Computed properties of ScNi6Bi (P4/mmm)

This crystal was modelled from ScPd6Sb (P4/mmm) by replacing Sb by Bi, then replacing Pd by Ni.

r2SCAN: meta-GGA DFT (VASP), gave the structure
HSE06: hybrid DFT (VASP), at the r2SCAN geometry
PBEsol: plane-wave DFT (VASP), relaxed for itself
SevenNet-l3i5: machine-learned potential, relaxed for itself

Computing times, on virtual CPUs of a shared Intel Xeon server
Method | k-points | One run
r2SCAN (VASP) | 7×7×10 | not given
r2SCAN (GPAW) | 7×7×10 | 4.1 min on 8 CPUs
PBEsol (VASP) | 7×7×10 | not given
HSE06 (VASP) | 6×6×8 | not given
SevenNet-l3i5 | n/a | under 1 s on 1 CPU
One run is the wall time to compute the 8-atom cell from scratch, at fixed geometry with those k-points, plus any analysis of its bands, orbitals and charges, which differs between methods. HSE06 (VASP) takes its exact exchange from every second k-point along each axis.

The properties listed below are for a state with no moment on Ni. HSE06 tends to make a metal's bands too wide and its moments too large, so a GGA is often nearer to measurement. The density of states is a broadened average over interpolated bands, and can be 20% or more from the value at the Fermi level itself.

Tetragonal, P4/mmm (No. 123), with a = 5.256 Å, c = 3.758 Å
Sc 1a (0, 0, 0)
Ni 2f (0, 1/2, 0), 4k (0.242, 0.242, 1/2)
Bi 1c (1/2, 1/2, 0)

At 0 K, SevenNet-l3i5 finds no imaginary vibration in a supercell of 64 atoms.

Property | Method and value
Formation energy (eV/atom) | r2SCAN gives −0.086, PBEsol gives −0.159, SevenNet-l3i5 gives −0.123
Volume per atom (Å³) | r2SCAN gives 12.98, PBEsol gives 12.78, SevenNet-l3i5 gives 13.44
Bulk modulus (GPa) | SevenNet-l3i5 gives 147
Density of states at E_F (states/eV per atom) | r2SCAN gives 0.55, HSE06 gives 0.24, PBEsol gives 0.53

It has no band gap in r2SCAN, and the states at the Fermi level are mainly Ni d. It has none in HSE06 either.